Relaxed structures: YSc2AlC

In YSc2AlC, one Y atom in 8 was replaced by Zr or Lu. All runs used one cell of 40 atoms, in which the atoms and the lattice relaxed.

YSc2AlC (P4/mmm), relaxed in SOGGA (VASP):
{"group": "P4/mmm", "cell": {"a": 4.501, "c": 4.782}, "sites": [["Al", "1c", 0.5, 0.5, 0], ["C", "1b", 0, 0, 0.5], ["Sc", "2e", 0, 0.5, 0.5], ["Y", "1a", 0, 0, 0]]}

YSc2AlC (P4/mmm), relaxed in r2SCAN+SOC (our DFT code):
{"group": "P4/mmm", "cell": {"a": 4.542, "c": 4.836}, "sites": [["Al", "1c", 0.5, 0.5, 0], ["C", "1b", 0, 0, 0.5], ["Sc", "2e", 0, 0.5, 0.5], ["Y", "1a", 0, 0, 0]]}

Zr substituting for Y in YSc2AlC (P4/mmm), 1 in 8, relaxed in r2SCAN (our DFT code):
{"group": "I4/mmm", "cell": {"a": 12.818, "c": 9.6}, "sites": [["Al", "8i", 0, 0.2452, 0], ["Al", "8j", 0, 0.249, 0.5], ["C", "4d", 0, 0.5, 0.25], ["C", "4e", 0, 0, 0.2389], ["C", "8f", 0.25, 0.25, 0.25], ["Sc", "16k", 0.1252, 0.3748, 0.25], ["Sc", "16m", 0.1249, 0.1249, 0.2456], ["Y", "2b", 0, 0, 0.5], ["Y", "4c", 0, 0.5, 0], ["Y", "8h", 0.2489, 0.2489, 0.5], ["Zr", "2a", 0, 0, 0]]}

Zr substituting for Y in YSc2AlC (P4/mmm), 1 in 8, relaxed in PBEsol (our DFT code):
{"group": "I4/mmm", "cell": {"a": 12.711, "c": 9.514}, "sites": [["Al", "8i", 0, 0.2452, 0], ["Al", "8j", 0, 0.249, 0.5], ["C", "4d", 0, 0.5, 0.25], ["C", "4e", 0, 0, 0.2391], ["C", "8f", 0.25, 0.25, 0.25], ["Sc", "16k", 0.1252, 0.3748, 0.25], ["Sc", "16m", 0.1249, 0.1249, 0.2457], ["Y", "2b", 0, 0, 0.5], ["Y", "4c", 0, 0.5, 0], ["Y", "8h", 0.249, 0.249, 0.5], ["Zr", "2a", 0, 0, 0]]}

Zr substituting for Y in YSc2AlC (P4/mmm), 1 in 8, relaxed in SOGGA (VASP):
{"group": "I4/mmm", "cell": {"a": 12.706, "c": 9.493}, "sites": [["Al", "8i", 0, 0.2452, 0], ["Al", "8j", 0, 0.2491, 0.5], ["C", "4d", 0, 0.5, 0.25], ["C", "4e", 0, 0, 0.2393], ["C", "8f", 0.25, 0.25, 0.25], ["Sc", "16k", 0.1252, 0.3748, 0.25], ["Sc", "16m", 0.1249, 0.1249, 0.2458], ["Y", "2b", 0, 0, 0.5], ["Y", "4c", 0, 0.5, 0], ["Y", "8h", 0.2491, 0.2491, 0.5], ["Zr", "2a", 0, 0, 0]]}

Zr substituting for Y in YSc2AlC (P4/mmm), 1 in 8, relaxed in r2SCAN+SOC (our DFT code):
{"group": "I4/mmm", "cell": {"a": 12.818, "c": 9.599}, "sites": [["Al", "8i", 0, 0.2452, 0], ["Al", "8j", 0, 0.249, 0.5], ["C", "4d", 0, 0.5, 0.25], ["C", "4e", 0, 0, 0.2389], ["C", "8f", 0.25, 0.25, 0.25], ["Sc", "16k", 0.1252, 0.3748, 0.25], ["Sc", "16m", 0.1249, 0.1249, 0.2456], ["Y", "2b", 0, 0, 0.5], ["Y", "4c", 0, 0.5, 0], ["Y", "8h", 0.2489, 0.2489, 0.5], ["Zr", "2a", 0, 0, 0]]}

Zr substituting for Y in YSc2AlC (P4/mmm), 1 in 8, relaxed in HSE06 (our DFT code):
{"group": "I4/mmm", "cell": {"a": 12.795, "c": 9.589}, "sites": [["Al", "8i", 0, 0.2452, 0], ["Al", "8j", 0, 0.2489, 0.5], ["C", "4d", 0, 0.5, 0.25], ["C", "4e", 0, 0, 0.2387], ["C", "8f", 0.25, 0.25, 0.25], ["Sc", "16k", 0.1252, 0.3748, 0.25], ["Sc", "16m", 0.1249, 0.1249, 0.2455], ["Y", "2b", 0, 0, 0.5], ["Y", "4c", 0, 0.5, 0], ["Y", "8h", 0.2489, 0.2489, 0.5], ["Zr", "2a", 0, 0, 0]]}

Lu substituting for Y in YSc2AlC (P4/mmm), 1 in 8, relaxed in r2SCAN (our DFT code):
{"group": "I4/mmm", "cell": {"a": 12.838, "c": 9.638}, "sites": [["Al", "8i", 0, 0.2484, 0], ["Al", "8j", 0, 0.2497, 0.5], ["C", "4d", 0, 0.5, 0.25], ["C", "4e", 0, 0, 0.246], ["C", "8f", 0.25, 0.25, 0.25], ["Lu", "2a", 0, 0, 0], ["Sc", "16k", 0.1251, 0.3749, 0.25], ["Sc", "16m", 0.1248, 0.1248, 0.247], ["Y", "2b", 0, 0, 0.5], ["Y", "4c", 0, 0.5, 0], ["Y", "8h", 0.249, 0.249, 0.5]]}

Lu substituting for Y in YSc2AlC (P4/mmm), 1 in 8, relaxed in PBEsol (our DFT code):
{"group": "I4/mmm", "cell": {"a": 12.729, "c": 9.554}, "sites": [["Al", "8i", 0, 0.2485, 0], ["Al", "8j", 0, 0.2497, 0.5], ["C", "4d", 0, 0.5, 0.25], ["C", "4e", 0, 0, 0.2462], ["C", "8f", 0.25, 0.25, 0.25], ["Lu", "2a", 0, 0, 0], ["Sc", "16k", 0.1251, 0.3749, 0.25], ["Sc", "16m", 0.1248, 0.1248, 0.2472], ["Y", "2b", 0, 0, 0.5], ["Y", "4c", 0, 0.5, 0], ["Y", "8h", 0.2491, 0.2491, 0.5]]}

Lu substituting for Y in YSc2AlC (P4/mmm), 1 in 8, relaxed in SOGGA (VASP):
{"group": "I4/mmm", "cell": {"a": 12.724, "c": 9.534}, "sites": [["Al", "8i", 0, 0.2485, 0], ["Al", "8j", 0, 0.2497, 0.5], ["C", "4d", 0, 0.5, 0.25], ["C", "4e", 0, 0, 0.2465], ["C", "8f", 0.25, 0.25, 0.25], ["Lu", "2a", 0, 0, 0], ["Sc", "16k", 0.1251, 0.3749, 0.25], ["Sc", "16m", 0.1248, 0.1248, 0.2474], ["Y", "2b", 0, 0, 0.5], ["Y", "4c", 0, 0.5, 0], ["Y", "8h", 0.2491, 0.2491, 0.5]]}

Lu substituting for Y in YSc2AlC (P4/mmm), 1 in 8, relaxed in r2SCAN+SOC (our DFT code):
{"group": "I4/mmm", "cell": {"a": 12.838, "c": 9.635}, "sites": [["Al", "8i", 0, 0.2483, 0], ["Al", "8j", 0, 0.2497, 0.5], ["C", "4d", 0, 0.5, 0.25], ["C", "4e", 0, 0, 0.2458], ["C", "8f", 0.25, 0.25, 0.25], ["Lu", "2a", 0, 0, 0], ["Sc", "16k", 0.1251, 0.3749, 0.25], ["Sc", "16m", 0.1248, 0.1248, 0.2469], ["Y", "2b", 0, 0, 0.5], ["Y", "4c", 0, 0.5, 0], ["Y", "8h", 0.2489, 0.2489, 0.5]]}

Lu substituting for Y in YSc2AlC (P4/mmm), 1 in 8, relaxed in HSE06 (our DFT code):
{"group": "I4/mmm", "cell": {"a": 12.819, "c": 9.634}, "sites": [["Al", "8i", 0, 0.2489, 0], ["Al", "8j", 0, 0.2498, 0.5], ["C", "4d", 0, 0.5, 0.25], ["C", "4e", 0, 0, 0.247], ["C", "8f", 0.25, 0.25, 0.25], ["Lu", "2a", 0, 0, 0], ["Sc", "16k", 0.1251, 0.3749, 0.25], ["Sc", "16m", 0.1248, 0.1248, 0.2476], ["Y", "2b", 0, 0, 0.5], ["Y", "4c", 0, 0.5, 0], ["Y", "8h", 0.2491, 0.2491, 0.5]]}
